Relaxed structures: TiSnSe4

The amount of In in TiSnSe4 was varied, by putting it in place of one Sn atom in cells of 36 and 24 atoms. In each cell the atoms and the lattice relaxed.

TiSnSe4 (P21/m), relaxed in PBE+D3(BJ) (VASP):
{"group": "P2_1/m", "cell": {"a": 8.637, "b": 3.689, "c": 8.869, "beta": 94.54}, "sites": [["Se", "2e", 0.0977, 0.75, 0.6755], ["Se", "2e", 0.1695, 0.75, 0.0635], ["Se", "2e", 0.3541, 0.25, 0.3999], ["Se", "2e", 0.4204, 0.25, 0.829], ["Sn", "2e", 0.1296, 0.75, 0.3704], ["Ti", "2e", 0.3738, 0.25, 0.1001]]}

In substituting for Sn in TiSnSe4 (P21/m), 16.7% In, relaxed in PBE+D3(BJ) (VASP):
36
Lattice="-8.617 0 0.285 0.5009 0 -8.8376 0 -11.0341 0" pbc="T T T"
Se -6.678 -8.279 -8.053
Se -6.678 -0.916 -8.053
Se -6.68 -4.598 -8.01
Ti -4.931 -10.115 -7.755
Ti -4.912 -6.47 -7.754
Ti -4.912 -2.725 -7.754
Se -3.192 -8.277 -7.205
Se -3.167 -4.598 -7.208
Se -3.192 -0.918 -7.205
Se -0.473 -10.115 -5.996
Se -0.528 -6.455 -5.945
Se -0.528 -2.74 -5.945
Sn -7.188 -8.278 -5.29
Sn -7.225 -4.598 -5.335
Sn -7.188 -0.917 -5.29
Se -5.232 -10.115 -5.118
Se -5.262 -6.417 -5.114
Se -5.262 -2.778 -5.114
Se -2.901 -8.25 -3.431
Se -2.839 -4.598 -3.436
Se -2.901 -0.946 -3.431
In -0.945 -10.115 -3.275
Sn -0.917 -6.456 -3.222
Sn -0.917 -2.739 -3.222
Se -7.598 -8.275 -2.601
Se -7.605 -4.598 -2.613
Se -7.598 -0.92 -2.601
Se -4.926 -10.115 -1.361
Se -4.94 -6.417 -1.337
Se -4.94 -2.778 -1.337
Ti -3.152 -8.304 -0.838
Ti -3.212 -4.598 -0.794
Ti -3.152 -0.891 -0.838
Se -1.454 -10.115 -0.451
Se -1.433 -6.441 -0.508
Se -1.433 -2.754 -0.508

In substituting for Sn in TiSnSe4 (P21/m), 25% In, relaxed in PBE+D3(BJ) (VASP):
24
Lattice="0 -7.3574 0 8.6002 0 -0.322 -0.5377 3.6787 8.8186" pbc="T T T"
Se 1.439 -4.598 0.512
Se 1.439 -0.92 0.512
Ti 3.234 -6.438 0.78
Ti 3.17 -2.759 0.8
Se 4.93 -4.599 1.325
Se 4.93 -0.919 1.325
Se 7.594 0.92 2.506
Se 7.569 -2.759 2.554
Sn 0.899 -4.605 3.247
Sn 0.899 -0.913 3.247
Se 2.854 -2.759 3.427
Se 2.853 0.92 3.431
Se 5.183 -4.579 5.08
Se 5.183 -0.939 5.08
In 7.14 0.92 5.234
Sn 7.155 -2.759 5.272
Se 0.486 -4.593 5.938
Se 0.486 -0.925 5.938
Se 3.122 -2.759 7.19
Se 3.135 0.92 7.163
Ti 4.903 -0.893 7.676
Ti 4.903 2.732 7.676
Se 6.631 -2.759 7.985
Se 6.612 0.92 8.06
